Relaxed structures: TiN

Films of TiN with (110) faces were cut to different thicknesses. Each has the bulk's composition, and bare surfaces. The in-plane lattice was held at the bulk's, and all atoms relaxed.

The (110) surface of TiN (Fm-3m), 4.5 Å film, relaxed in PBEsol:
6
Lattice="2.9726 0 0 0 4.2039 0 0 0 15.9726" pbc="T T F"
N 1.486 0 6.52
Ti 1.486 2.102 6.656
Ti 0 0 7.986
N 0 2.102 7.986
Ti 1.486 2.102 9.317
N 1.486 0 9.453

The (110) surface of TiN (Fm-3m), 5.9 Å film, relaxed in PBEsol:
8
Lattice="2.9726 0 0 0 4.2039 0 0 0 17.459" pbc="T T F"
N 1.486 0 6.53
Ti 1.486 2.102 6.671
Ti 0 0 7.918
N 0 2.102 7.947
N 1.486 0 9.511
Ti 1.486 2.102 9.54
Ti 0 0 10.788
N 0 2.102 10.929

The (110) surface of TiN (Fm-3m), 7.4 Å film, relaxed in PBEsol:
10
Lattice="2.9726 0 0 0 4.2039 0 0 0 18.9453" pbc="T T F"
N 1.486 0 6.534
Ti 1.486 2.102 6.685
Ti 0 0 7.889
N 0 2.102 7.972
N 1.486 0 9.473
Ti 1.486 2.102 9.473
N 0 2.102 10.973
Ti 0 0 11.056
Ti 1.486 2.102 12.26
N 1.486 0 12.411

The (110) surface of TiN (Fm-3m), 8.9 Å film, relaxed in PBEsol:
12
Lattice="2.9726 0 0 0 4.2039 0 0 0 20.4316" pbc="T T F"
N 1.486 0 6.529
Ti 1.486 2.102 6.672
Ti 0 0 7.898
N 0 2.102 7.973
N 1.486 0 9.479
Ti 1.486 2.102 9.452
Ti 0 0 10.98
N 0 2.102 10.952
N 1.486 0 12.459
Ti 1.486 2.102 12.533
Ti 0 0 13.76
N 0 2.102 13.902
